Relaxed structures: AgSb2Au

Hydrostatic pressure was applied to AgSb2Au. The atoms and the lattice relaxed at each pressure.

AgSb2Au (Cmmm), unstable to distortion according to a learned potential, relaxed in LDA (VASP):
{"group": "Cmmm", "cell": {"a": 3.072, "b": 5.649, "c": 9.925}, "sites": [["Ag", "2d", 0, 0, 0.5], ["Au", "2a", 0, 0, 0], ["Sb", "4l", 0, 0.5, 0.2478]]}

AgSb2Au (Cmmm), at 1.5 GPa, relaxed in LDA (VASP):
{"group": "Cmmm", "cell": {"a": 3.063, "b": 5.59, "c": 9.885}, "sites": [["Ag", "2d", 0, 0, 0.5], ["Au", "2a", 0, 0, 0], ["Sb", "4l", 0, 0.5, 0.2483]]}

AgSb2Au (Cmmm), at 3 GPa, relaxed in LDA (VASP):
{"group": "Cmmm", "cell": {"a": 3.054, "b": 5.535, "c": 9.854}, "sites": [["Ag", "2d", 0, 0, 0.5], ["Au", "2a", 0, 0, 0], ["Sb", "4l", 0, 0.5, 0.2488]]}

AgSb2Au (Cmmm), at 4.5 GPa, relaxed in LDA (VASP):
{"group": "Cmmm", "cell": {"a": 3.052, "b": 5.473, "c": 9.816}, "sites": [["Ag", "2d", 0, 0, 0.5], ["Au", "2a", 0, 0, 0], ["Sb", "4l", 0, 0.5, 0.2492]]}
